Relaxed structures: Al2PSb

One point defect at a time was put into Al2PSb: Al-on-P antisite; Al-on-Sb antisite; Cu interstitial. The perfect cell has 32 atoms. Its lattice was held, and the atoms relaxed.

A neutral Al-on-P antisite in Al2PSb (P-4m2), 32-atom cell, relaxed in PBE (VASP):
{"group": "I-42m", "cell": {"a": 11.711, "c": 11.754}, "sites": [["Al", "2a", 0, 0, 0], ["Al", "8i", 0.1196, 0.1196, 0.6157], ["Al", "8i", 0.1397, 0.1397, 0.1021], ["Al", "16j", 0.122, 0.3734, 0.3889], ["P", "2b", 0, 0, 0.5], ["P", "4c", 0, 0.5, 0], ["P", "8i", 0.2381, 0.2381, 0.4972], ["Sb", "16j", 0.0012, 0.2493, 0.2444]]}

A neutral Cu interstitial in Al2PSb (P-4m2), 32-atom cell, relaxed in PBE (VASP):
33
Lattice="8.281 0 5.8771 0 8.281 5.8771 -8.281 0 5.8771" pbc="T T T"
Al 0.01 2.03 1.616
P 0.009 4.051 2.968
Sb -6.198 2.05 5.857
Sb -2.058 2.061 5.894
Sb 2.081 2.062 5.894
Al -4.144 2.045 7.522
Al 4.166 2.044 7.524
Al -4.115 6.206 7.524
Al 0.01 6.22 7.493
Al 4.137 6.204 7.522
Al 0.009 2.155 7.574
P -4.131 4.125 8.804
P 4.15 4.125 8.804
P 0.009 4.198 8.845
P -4.12 8.265 8.823
P 0.012 8.265 8.795
P 4.144 8.265 8.82
Al -6.19 4.12 10.108
Al -2.073 4.13 10.11
Al 2.091 4.129 10.108
Al 6.208 4.12 10.11
Al -2.033 8.265 10.11
Al 2.059 8.265 10.106
Sb -2.062 2.049 11.734
Sb -6.198 6.199 11.734
Sb 6.219 6.2 11.734
Sb -2.058 6.188 11.771
Sb 2.081 6.187 11.772
Cu 0.043 8.265 12.052
Al 0.009 6.094 13.451
P 0.011 8.265 14.649
Al -2.058 8.265 15.958
Al 2.08 8.265 15.959
